Relaxed structures: SnZr2MoS8

In SnZr2MoS8, every Mo atom was replaced by W or Re. Each began in the structure of SnZr2MoS8, and the atoms and the lattice relaxed within its symmetry.

SnZr2MoS8 (P3m1), unstable to distortion according to a learned potential, relaxed in rev-vdW-DF2 (VASP):
{"group": "P3m1", "cell": {"a": 3.567, "c": 23.103}, "sites": [["Mo", "1a", 0, 0, 0.9995], ["S", "1b", "1/3", "2/3", 0.0597], ["S", "1b", "1/3", "2/3", 0.3106], ["S", "1b", "1/3", "2/3", 0.5661], ["S", "1b", "1/3", "2/3", 0.8198], ["S", "1c", "2/3", "1/3", 0.1787], ["S", "1c", "2/3", "1/3", 0.4361], ["S", "1c", "2/3", "1/3", 0.6897], ["S", "1c", "2/3", "1/3", 0.9393], ["Sn", "1a", 0, 0, 0.2447], ["Zr", "1a", 0, 0, 0.5011], ["Zr", "1a", 0, 0, 0.7547]]}
